Monoclinic W3Mo2S6Se4 from first principles

The starting structure is that of WS2 (R3m), with 2/5 of the W replaced by Mo and 2/5 of the S replaced by Se in one ordered arrangement.

The geometry is from r2SCAN+D3(BJ) (our DFT code, 500 eV cutoff) under symmetry constraints. Single-point runs followed with the hybrid HSE06+D3(BJ) (VASP). Values from rVV10 (our DFT code) follow a separate relaxation.

Computing times, on virtual CPUs of a shared AMD EPYC server
Method | k-points | One run
r2SCAN+D3(BJ) (our DFT code) | 8×8×8 | 3.6 min on 6 CPUs
r2SCAN+D3(BJ) (VASP) | 8×8×8 | not given
rVV10 (our DFT code) | 8×8×8 | 2.1 min on 4 CPUs
r2SCAN+rVV10 (VASP) | 8×8×8 | not given
TASK (VASP) | 8×8×8 | not given
HISS (our DFT code) | 5×5×5 | 3 min on 8 CPUs
HSE06+D3(BJ) (VASP) | 4×4×4 | not given
One run is the wall time to compute the 15-atom cell from scratch, at fixed geometry with those k-points, plus any analysis of its bands, orbitals and charges, which differs between methods. Semilocal runs correct the energies, forces and stresses of HISS (our DFT code) for a coarse k-mesh, and a single run's time leaves them out.

Spin-orbit coupling is left out of the properties listed below, though the crystal holds W. The formation energy's elemental references include the S8 molecule.

Method | Band gap (eV) | Formation energy (eV/atom) | Volume per atom (Å³) | Harmonic-mean hole mass (m_e)
r2SCAN+D3(BJ) | 1.06 | −0.883 | 18.99 | 0.76
HSE06+D3(BJ) | 1.50 | n/a | n/a | n/a
rVV10 | 0.87 | −0.762 | 19.68 | 0.81

In r2SCAN+D3(BJ) the gap is indirect; the valence edge is mainly W d and Mo d.

At 0 K, the machine-learned potential PET-OMat-S+D3(BJ) finds no imaginary vibration in a supercell of 30 atoms.

data_W3Mo2S6Se4
_symmetry_space_group_name_H-M 'Cm'
_symmetry_Int_Tables_number 8
_cell_length_a 12.804
_cell_length_b 3.224
_cell_length_c 14.533
_cell_angle_alpha 90
_cell_angle_beta 108.27
_cell_angle_gamma 90
loop_
_atom_site_label
_atom_site_fract_x
_atom_site_fract_y
_atom_site_fract_z
S1 0.9614 0 0.1479
S2 0.5566 0 0.3435
S3 0.3774 0 0.5232
S4 0.9749 0 0.7191
S5 0.5807 0 0.9143
S6 0.3556 0 0.9516
Se1 0.1975 0 0.1129
Se2 0.7988 0 0.3199
Se3 0.1354 0 0.5461
Se4 0.7379 0 0.7534
Mo1 0.2018 0 0.3992
Mo2 0.0028 0 0.9974
W1 0.6074 0 0.1988
W2 0.7948 0 0.6014
W3 0.398 0 0.8027